Orthorhombic PbHgTe2 from first principles

This crystal was derived from PbCdTe2 (Amm2; itself made from PbSe by substitution) by replacing Cd by Hg.

VASP relaxed the cell in r2SCAN+rVV10, with PBE PAW potentials (Te, Hg, Pb_d), a 450 eV cutoff, Gaussian smearing of 0.1 eV. That geometry also served for the hybrid HSE06 (VASP) and all-electron LDA (FLEUR). A copy was also relaxed with rev-vdW-DF2 (VASP).

Computing times, on virtual CPUs of a shared Intel Xeon server
Method | k-points | One run
r2SCAN+rVV10 (VASP) | 8×9×9 | not given
rev-vdW-DF2 (VASP) | 8×9×9 | not given
LDA (FLEUR) | 8×9×9 | 8.8 min on 2 CPUs
MS-PBEl (VASP) | 8×9×9 | not given
SCAN (VASP) | 8×9×9 | not given
HSE06 (VASP) | 8×8×8 | not given
One run is the wall time to compute the 4-atom cell from scratch, at fixed geometry with those k-points, plus any analysis of its bands, orbitals and charges, which differs between methods. HSE06 (VASP) takes its exact exchange from every second k-point along each axis.

A machine-learned potential finds that this structure, once disturbed, distorts and gains at least 70 meV per atom. The Fermi velocity is from interpolated bands, which at times puts it 10 to 20% too low. HSE06 tends to make a metal's bands too wide and its moments too large, so a GGA is often nearer to measurement. The density of states is a broadened average over interpolated bands, and can be 20% or more from the value at the Fermi level itself.

Property | r2SCAN+rVV10 | HSE06 | rev-vdW-DF2 | LDA
Formation energy (eV/atom) | −0.159 | n/a | −0.104 | n/a
Volume per atom (Å³) | 32.06 | n/a | 32.04 | n/a
Density of states at E_F (states/eV per atom) | 0.53 | 0.40 | 0.58 | 0.60
Mean Fermi velocity (10⁵ m/s) | 4.6 | 5.3 | 4.2 | 4.3

It has no band gap in r2SCAN+rVV10, and the states at the Fermi level are mainly Te p. It has none in HSE06 either. With 11×12×12 k-points in place of 8×9×9, r2SCAN+rVV10 gives a mean Fermi velocity of 5.0 × 10⁵ m/s.

Orthorhombic, Amm2 (No. 38), with a = 4.437 Å, b = 4.312 Å, c = 13.408 Å
Hg 2b (1/2, 0, 0.6544)
Te 2b (1/2, 0, 0.8805), 2a (0, 0, 0.1191)
Pb 2a (0, 0, 0.3461)